Relaxed structures: Al2Si2S3O3

In Al2Si2S3O3, every Al atom was replaced by Ga or In. Each began in the structure of Al2Si2S3O3, and the atoms and the lattice relaxed within its symmetry.

Al2Si2S3O3 (P1), relaxed in r2SCAN (our DFT code):
10
Lattice="5.351 -0.0252 -0.3643 -2.6984 4.5241 -0.1171 -0.4319 -0.4087 6.0188" pbc="T T T"
O 1.765 3.049 0.522
S 1.918 0.112 1.281
Si 2.561 4.224 1.375
S -0.911 1.676 1.487
Si 2.462 4.017 3.771
S 0.32 4.044 4.124
O 3.081 2.636 4.509
O 0.396 0.992 4.83
Al 2.143 1.288 5.579
Al -0.411 2.503 5.746

Al2Si2S3O3 (P1), relaxed in optB88-vdW (CP2K):
10
Lattice="5.4009 -0.0288 -0.3502 -2.728 4.5451 -0.1348 -0.4203 -0.4246 6.0119" pbc="T T T"
O 1.782 3.059 0.522
S 1.952 0.126 1.302
Si 2.591 4.252 1.371
S -0.92 1.698 1.497
Si 2.48 4.011 3.753
S 0.317 4.032 4.092
O 3.118 2.623 4.499
O 0.411 0.981 4.815
Al 2.179 1.264 5.569
Al -0.396 2.503 5.741

Ga2Si2S3O3 (P1), relaxed in PBEsol (our DFT code):
10
Lattice="5.9296 -0.3626 0.0113 -3.2998 4.6641 -0.3327 -0.0203 -0.4115 6.0312" pbc="T T T"
Ga 0.123 2.918 0.059
O 1.954 2.956 0.684
S 2.206 0.108 1.413
Si -3.189 4.49 1.535
S -0.915 1.673 1.621
Si 2.641 3.826 3.888
S 0.423 3.859 4.205
O 3.212 2.397 4.388
O 0.719 0.849 4.92
Ga 2.573 1.038 5.503

Ga2Si2S3O3 (P1), relaxed in optB88-vdW (CP2K):
10
Lattice="6.0375 -0.4355 0.0683 -3.4154 4.7315 -0.3967 0.0397 -0.454 6.0871" pbc="T T T"
Ga 0.081 2.938 0.089
O 1.978 2.987 0.653
S 2.251 0.122 1.467
Si -3.275 4.563 1.498
S -0.882 1.692 1.725
Si 2.667 3.769 3.895
S 0.426 3.809 4.225
O 3.248 2.323 4.343
O 0.756 0.769 4.985
Ga 2.644 0.97 5.517

In2Si2S3O3 (P1), relaxed in PBEsol (our DFT code):
10
Lattice="5.8894 -0.0876 -0.2508 -3.0254 4.8213 -0.1288 -0.3347 -0.3596 6.1144" pbc="T T T"
O 2.009 3.294 0.723
S 1.991 0.132 1.471
Si 2.78 4.496 1.524
S -1.038 1.695 1.618
S 0.555 4.284 4.128
Si -3.128 4.401 4.158
O 3.429 2.95 4.547
O 0.506 1.006 4.864
In 2.541 1.307 5.693
In -0.358 2.767 5.934

In2Si2S3O3 (P1), relaxed in optB88-vdW (CP2K):
10
Lattice="5.9972 -0.112 -0.2325 -3.1021 4.8794 -0.1714 -0.3203 -0.4033 6.1292" pbc="T T T"
In -0.018 3.155 -0.15
O 2.066 3.337 0.698
S 2.019 0.167 1.506
Si 2.824 4.542 1.514
S -1.066 1.706 1.648
S 0.56 4.235 4.087
Si -3.202 4.409 4.114
O 3.476 2.933 4.506
O 0.51 0.955 4.877
In 2.602 1.261 5.656

Ga2Si2S3O3 (P1), held on the lattice of Al2Si2S3O3, relaxed in r2SCAN (our DFT code):
10
Lattice="5.3512 -0.0252 -0.3643 -2.6985 4.5239 -0.1173 -0.4319 -0.4088 6.019" pbc="T T T"
O 1.814 3.077 0.553
S 1.93 0.15 1.327
Si 2.578 4.242 1.398
S -0.884 1.694 1.527
Si 2.435 4.014 3.748
S 0.291 4.003 4.082
O 3.048 2.643 4.439
O 0.357 0.962 4.799
Ga 2.188 1.216 5.577
Ga -0.43 2.538 5.774

Ga2Si2S3O3 (P1), held on the lattice of Al2Si2S3O3, relaxed in PBEsol (our DFT code):
10
Lattice="5.324 -0.0162 -0.3756 -2.6763 4.5172 -0.1085 -0.4429 -0.4052 6.0206" pbc="T T T"
O 1.809 3.076 0.549
S 1.946 0.159 1.338
Si 2.578 4.245 1.396
S -0.878 1.709 1.542
Si 2.416 4.019 3.745
S 0.262 4 4.065
O 3.029 2.637 4.432
O 0.337 0.972 4.799
Ga 2.175 1.21 5.577
Ga -0.445 2.547 5.776

Ga2Si2S3O3 (P1), held on the lattice of Al2Si2S3O3, relaxed in optB88-vdW (CP2K):
10
Lattice="5.4008 -0.0291 -0.3508 -2.7282 4.5456 -0.1348 -0.421 -0.425 6.0116" pbc="T T T"
O 1.849 3.105 0.547
S 1.96 0.191 1.365
S -0.899 1.719 1.566
Si -2.79 4.306 1.751
Si 2.448 4.005 3.726
S 0.286 3.963 4.027
O 3.082 2.625 4.399
O 0.358 0.936 4.791
Ga 2.234 1.185 5.538
Ga -0.419 2.543 5.795
